Magnetic moments of Sn2NiB2O6 (P21/c)

The starting structure is that of Pb2CuB2O6 (P21/c), with Cu replaced by Ni, and Pb replaced by Sn.

Method
VASP relaxed the atoms and the lattice in PBE+U, with PBE PAW potentials (B, O, Ni_pv, Sn_d), a 520 eV cutoff, Gaussian smearing of 0.05 eV, U = 6.2 eV on Ni d and 5×3×4 k-points along the computed cell's own vectors. r2SCAN was run once at that geometry, with no U, from the same starting spins. The spins are collinear and spin–orbit coupling is left out, so no moment has an orbital part. An atom's moment is the part within a sphere round it, so the atoms' moments needn't add up to the cell's. In a test, such moments on V to Ni lay typically 0.2 to 0.4 μB from measured ordered moments. In a test, a search of spin orders like the one below ended with antiparallel spins for three in four known antiferromagnets, and with parallel ones for seven in eight ferromagnets.

Computing times, on virtual CPUs of a shared Intel Xeon server
Method | k-points | Work | Runs | Total CPU time
PBE+U (VASP) | 5×3×4 | 1 cell of 22 atoms, relaxed | 5 | 13 h
r2SCAN (VASP) | 5×3×4 | 1 cell of 22 atoms, fixed geometry | 1 | 94 min
A total includes any relaxation, mostly from another method's geometry, and further runs for band edges, spin states, other properties or references, whose cells and meshes can differ.

The PBE+U formation energy is against the pure elements, each relaxed by the same method but with no U on Ni. It includes the fitted corrections of Wang et al. (2021) that the Materials Project uses: −0.687 eV for each O and −2.541 eV for each Ni. In a test on known compounds, such values lay typically 0.05 eV per atom from measured enthalpies, and over 0.18 in one case of ten. It doesn't show whether the crystal is stable against other compounds.

Structure
The crystal is monoclinic, P21/c (No. 14), with a = 5.423 Å, b = 8.920 Å, c = 6.588 Å, β = 114.4°. These and the sites are of the conventional cell, and the computed one has 22 atoms.

Element | Site | Position | Spin moment in PBE+U (μB) | Spin moment in r2SCAN (μB)
B | 4e | 0.2459, 0.7572, 0.1410 | 0.00 | 0.00
O | 4e | 0.0155, 0.1932, 0.4617 | 0.01 | 0.01
O | 4e | 0.2457, 0.9008, 0.2221 | 0.03 | 0.05
O | 4e | 0.5199, 0.1869, 0.3385 | 0.03 | 0.05
Ni | 2d | 1/2, 0, 1/2 | 1.79 | 1.68
Sn | 4e | 0.2078, 0.3791, 0.3391 | 0.00 | 0.01

Results
Net spin moment of the 22-atom cell: PBE+U gives 4.00 μB, r2SCAN gives 4.00 μB
Formation energy: PBE+U gives −2.034 eV/atom
Volume: PBE+U gives 13.19 Å³ per atom

In PBE+U the state given has parallel spins, and a gap at the computed k-points. Its spins started with sizes of 3 μB on Ni. The crystal was first relaxed from a start with parallel spins, and one other pattern of signs was then tried at that geometry. The first state is the one given. The other had antiparallel spins that cancel, and lay within 1 meV per atom of Ni of it, above or below. So small a difference leaves the true order open. The relaxation kept the symmetry of the atoms and their starting spins. Any distortions of under 0.02 Å were then averaged out.